Relaxed structures: Hf3ZrO8

One point defect at a time was put into Hf3ZrO8: O vacancy (next to 2 Hf); Zr interstitial. The perfect cell has 24 atoms. Its lattice was held, and the atoms relaxed.

A neutral O vacancy (next to 2 Hf) in Hf3ZrO8 (I-42m), 24-atom cell, relaxed in PBEsol (Quantum ESPRESSO):
23
Lattice="3.5698 0 5.1524 -3.5698 0 5.1524 0 -7.1396 0" pbc="T T T"
Hf -0.008 -3.575 0.021
O -0.032 -5.353 1.044
O 0.001 -1.79 1.032
Zr 1.785 -5.373 2.583
Zr -1.785 -1.765 2.592
O 0.003 -5.42 3.633
O 0.035 -1.694 3.621
O -1.785 -7.134 4.134
O -1.785 -3.559 4.095
O 1.785 -3.553 4.102
Hf 0.064 -7.134 5.118
Hf 3.506 -7.134 5.118
Hf 0.008 -3.575 5.173
O 0.032 -5.353 6.196
O -0.001 -1.79 6.185
O 1.785 -0.003 6.626
O -1.785 -3.579 6.651
O 1.785 -3.569 6.696
O -1.785 -0.006 6.788
Hf 1.785 -5.374 7.727
Hf -1.785 -1.811 7.703
O -0.003 -5.42 8.785
O -0.035 -1.694 8.774

A neutral Zr interstitial in Hf3ZrO8 (I-42m), 24-atom cell, relaxed in PBEsol (Quantum ESPRESSO):
25
Lattice="3.5698 0 5.1524 -3.5698 0 5.1524 0 -7.1396 0" pbc="T T T"
Hf 0 -3.57 0.095
O -0.005 -5.384 1.207
O 0.005 -1.755 1.207
Zr 0 0 2.58
O -0.01 -5.301 3.786
O 0.01 -1.838 3.786
O -1.749 0 3.939
O 1.749 0 3.939
O -1.83 -3.578 3.96
O 1.83 -3.562 3.96
Hf 0 -3.57 5.043
Hf 0 0 5.365
O 0.008 -5.287 6.356
O -0.008 -1.853 6.356
O 1.733 -7.132 6.549
O -1.793 -3.561 6.459
O 1.793 -3.578 6.459
O -1.733 -0.008 6.549
Zr -1.697 -5.242 7.728
Hf 1.68 -5.226 7.726
Hf -1.68 -1.913 7.726
Zr 1.697 -1.897 7.728
O 0.009 -5.336 8.968
O -0.009 -1.804 8.968
Hf 0 0 10.1
